Relaxed structures: BaSiP2O8

A uniaxial stress strained BaSiP2O8 along [010]. Positive strain is tensile. The atoms and the rest of the lattice relaxed, so that the only stress is the imposed one.

BaSiP2O8 (C2/m), -1% uniaxial strain along [010], relaxed in r2SCAN:
{"group": "C2/m", "cell": {"a": 7.947, "b": 4.924, "c": 7.677, "beta": 94.65}, "sites": [["Ba", "2a", 0, 0, 0], ["O", "4i", 0.1803, 0.5, 0.1206], ["O", "4i", 0.216, 0, 0.554], ["O", "8j", 0.0245, 0.2474, 0.3351], ["P", "4i", 0.1358, 0.5, 0.3089], ["Si", "2c", 0, 0, 0.5]]}

BaSiP2O8 (C2/m), -1% uniaxial strain along [010], relaxed in PBEsol:
{"group": "C2/m", "cell": {"a": 7.951, "b": 4.93, "c": 7.622, "beta": 94.55}, "sites": [["Ba", "2a", 0, 0, 0], ["O", "4i", 0.181, 0.5, 0.1163], ["O", "4i", 0.2165, 0, 0.553], ["O", "8j", 0.0237, 0.2465, 0.3326], ["P", "4i", 0.136, 0.5, 0.3068], ["Si", "2c", 0, 0, 0.5]]}

BaSiP2O8 (C2/m), -2% uniaxial strain along [010], relaxed in r2SCAN:
{"group": "C2/m", "cell": {"a": 7.992, "b": 4.874, "c": 7.695, "beta": 94.57}, "sites": [["Ba", "2a", 0, 0, 0], ["O", "4i", 0.181, 0.5, 0.1205], ["O", "4i", 0.2148, 0, 0.5556], ["O", "8j", 0.0257, 0.2469, 0.3353], ["P", "4i", 0.1374, 0.5, 0.3087], ["Si", "2c", 0, 0, 0.5]]}

BaSiP2O8 (C2/m), -2% uniaxial strain along [010], relaxed in PBEsol:
{"group": "C2/m", "cell": {"a": 7.995, "b": 4.88, "c": 7.64, "beta": 94.51}, "sites": [["Ba", "2a", 0, 0, 0], ["O", "4i", 0.1816, 0.5, 0.1162], ["O", "4i", 0.2154, 0, 0.5546], ["O", "8j", 0.0248, 0.2461, 0.3328], ["P", "4i", 0.1375, 0.5, 0.3065], ["Si", "2c", 0, 0, 0.5]]}

BaSiP2O8 (C2/m), -3% uniaxial strain along [010], relaxed in r2SCAN:
{"group": "C2/m", "cell": {"a": 8.038, "b": 4.825, "c": 7.713, "beta": 94.49}, "sites": [["Ba", "2a", 0, 0, 0], ["O", "4i", 0.1817, 0.5, 0.1204], ["O", "4i", 0.2135, 0, 0.5574], ["O", "8j", 0.027, 0.2465, 0.3356], ["P", "4i", 0.1391, 0.5, 0.3084], ["Si", "2c", 0, 0, 0.5]]}

BaSiP2O8 (C2/m), -3% uniaxial strain along [010], relaxed in PBEsol:
{"group": "C2/m", "cell": {"a": 8.04, "b": 4.83, "c": 7.659, "beta": 94.46}, "sites": [["Ba", "2a", 0, 0, 0], ["O", "4i", 0.1821, 0.5, 0.1161], ["O", "4i", 0.2141, 0, 0.5563], ["O", "8j", 0.026, 0.2457, 0.3331], ["P", "4i", 0.1391, 0.5, 0.3062], ["Si", "2c", 0, 0, 0.5]]}

BaSiP2O8 (C2/m), -3% uniaxial strain along [010], other dimensions held, relaxed in r2SCAN:
{"group": "C2/m", "cell": {"a": 7.903, "b": 4.825, "c": 7.658, "beta": 94.72}, "sites": [["Ba", "2a", 0, 0, 0], ["O", "4i", 0.1819, 0.5, 0.12], ["O", "4i", 0.2172, 0, 0.5524], ["O", "8j", 0.0222, 0.2465, 0.3337], ["P", "4i", 0.1361, 0.5, 0.3082], ["Si", "2c", 0, 0, 0.5]]}

BaSiP2O8 (C2/m), -3% uniaxial strain along [010], other dimensions held, relaxed in PBEsol:
{"group": "C2/m", "cell": {"a": 7.909, "b": 4.83, "c": 7.604, "beta": 94.59}, "sites": [["Ba", "2a", 0, 0, 0], ["O", "4i", 0.1825, 0.5, 0.1156], ["O", "4i", 0.2178, 0, 0.5515], ["O", "8j", 0.0214, 0.2457, 0.3312], ["P", "4i", 0.1364, 0.5, 0.306], ["Si", "2c", 0, 0, 0.5]]}
